Zn2LaAuTe4 (P2/m)

Zn2LaAuTe4 was modelled from Ca2LaAgTe4 (P2/m) by replacing Ag by Au, then replacing Ca by Zn.

How was it computed?
Structure relaxed by r2SCAN in the program VASP. Relaxed separately: PBEsol (VASP) and the machine-learned potential PET-OMat-S.

Computing times, on virtual CPUs of a shared Intel Xeon server
Method | k-points | One run
r2SCAN (VASP) | 5×8×5 | not given
r2SCAN (GPAW) | 5×8×5 | 6 min on 8 CPUs
PBEsol (VASP) | 5×8×5 | not given
HSE06 (VASP) | 6×8×6 | not given
PET-OMat-S | n/a | under 1 s on 1 CPU
One run is the wall time to compute the 8-atom cell from scratch, at fixed geometry with those k-points, plus any analysis of its bands, orbitals and charges, which differs between methods. HSE06 (VASP) takes its exact exchange from every second k-point along each axis.

A machine-learned potential finds that this structure, once disturbed, distorts and gains at least 123 meV per atom. The density of states is a broadened average over interpolated bands, and can be 20% or more from the value at the Fermi level itself.

Where are the atoms?
The crystal is monoclinic (P2/m). Its primitive cell in JSON:
{"lattice_angstrom": [[7.1752, 0.0, 0.2049], [0.0, 4.3895, 0.0], [-2.2823, 0.0, 7.0244]], "species": ["Zn", "Zn", "Au", "Te", "Te", "Te", "Te", "La"], "fractional": [[0.0, 0.5, 0.5], [0.5, 0.0, 0.5], [0.0, 0.0, 0.0], [0.2587, 0.0, 0.7044], [0.7413, 0.0, 0.2956], [0.2046, 0.5, 0.2446], [0.7954, 0.5, 0.7554], [0.5, 0.5, 0.0]]}

What is known of its stability?
At 0 K, PET-OMat-S finds it unstable, with imaginary vibration at the zone centre (down to 65i cm⁻¹).

What does the calculation predict?
Formation energy (eV/atom): r2SCAN gives −0.589, PBEsol gives −0.453, PET-OMat-S gives −0.500
Volume per atom (Å³): r2SCAN gives 27.91, PBEsol gives 26.23, PET-OMat-S gives 28.13
Density of states at E_F (states/eV per atom): r2SCAN gives 0.10, PBEsol gives 0.30

It has no band gap in r2SCAN, and the states at the Fermi level are mainly Te p and Au d.